Relaxed structures: Ag4AsF

Hydrostatic pressure was applied to Ag4AsF. The atoms and the lattice relaxed at each pressure.

Ag4AsF (R-3m), at 2.5 GPa, relaxed in PBEsol (VASP):
{"group": "R-3m", "cell": {"a": 4.712, "c": 15.174}, "sites": [["Ag", "6c", 0, 0, 0.1513], ["Ag", "6c", 0, 0, 0.3293], ["As", "3b", 0, 0, 0.5], ["F", "3a", 0, 0, 0]]}

Ag4AsF (R-3m), at 5 GPa, relaxed in PBEsol (VASP):
{"group": "R-3m", "cell": {"a": 4.677, "c": 15.074}, "sites": [["Ag", "6c", 0, 0, 0.151], ["Ag", "6c", 0, 0, 0.3289], ["As", "3b", 0, 0, 0.5], ["F", "3a", 0, 0, 0]]}

Ag4AsF (R-3m), at 10 GPa, relaxed in PBEsol (VASP):
{"group": "R-3m", "cell": {"a": 4.616, "c": 14.904}, "sites": [["Ag", "6c", 0, 0, 0.1506], ["Ag", "6c", 0, 0, 0.3283], ["As", "3b", 0, 0, 0.5], ["F", "3a", 0, 0, 0]]}
